Orthorhombic Ir4CuAlGa2 from first principles

This crystal was modelled from Ir4CuGa3 (I4/mmm) by replacing 33.3% of the Ga by Al in an ordered pattern.

How was it computed?
r2SCAN: meta-GGA DFT (our DFT code), gave the structure
HSE06: hybrid DFT (our DFT code), relaxed for itself
PBEsol: plane-wave DFT (our DFT code), relaxed for itself

Computing times, on virtual CPUs of a shared AMD EPYC server
Method | k-points | One run
r2SCAN (our DFT code) | 5×6×6 | 3.2 min on 1 CPU
r2SCAN (VASP) | 5×6×6 | not given
PBEsol (our DFT code) | 5×6×6 | 1.9 min on 1 CPU
r2SCAN+SOC (our DFT code) | 5×6×6 | 5.3 min on 4 CPUs
HISS (our DFT code) | 5×6×6 | 1.8 min on 12 CPUs
HSE06 (our DFT code) | 5×6×6 | 94 s on 12 CPUs
One run is the wall time to compute the 16-atom cell from scratch, at fixed geometry with those k-points, plus any analysis of its bands, orbitals and charges, which differs between methods.

HSE06 tends to make a metal's bands too wide and its moments too large, so a GGA is often nearer to measurement. The density of states is a broadened average over interpolated bands, and can be 20% or more from the value at the Fermi level itself. The k-mesh alone can make changes of about 3% in the density of states, so its trend here is hardly resolved.

What does the calculation predict?
Property | r2SCAN | HSE06 | PBEsol
Formation energy (eV/atom) | −0.485 | −0.600 | −0.426
Volume per atom (Å³) | 13.45 | 13.40 | 13.35
Density of states within 0.4 eV of E_F (states/eV per atom) | 0.35 | 0.22 | 0.39

It has no band gap in r2SCAN, and the states at the Fermi level are mainly Ir d. It has none in HISS or HSE06 either.

What is known of its stability?
At 0 K, the machine-learned potential PET-OMAD-S finds no imaginary vibration at the zone centre.

Where are the atoms?
The crystal is orthorhombic (Amm2). Its primitive cell in POSCAR format:
Ir4CuAlGa2
1.0
-4.2407 4.2407 0
-4.237 -4.237 0
2.1185 2.1185 5.9883
Cu Al Ga Ir
2 2 4 8
Direct
0 0.9995 0.999
0.5 0.5008 0.0017
0 0.5006 0.0012
0.5 0.7454 0.4908
0.5 0.9992 0.9984
0 0.2467 0.4933
0.5 0.2548 0.5096
0 0.7531 0.5062
0.7499 0.3755 0.2507
0.2501 0.8752 0.2507
0.75 0.1246 0.7493
0.25 0.6247 0.7493
0.7499 0.8752 0.2507
0.2501 0.3755 0.2507
0.75 0.6247 0.7493
0.25 0.1246 0.7493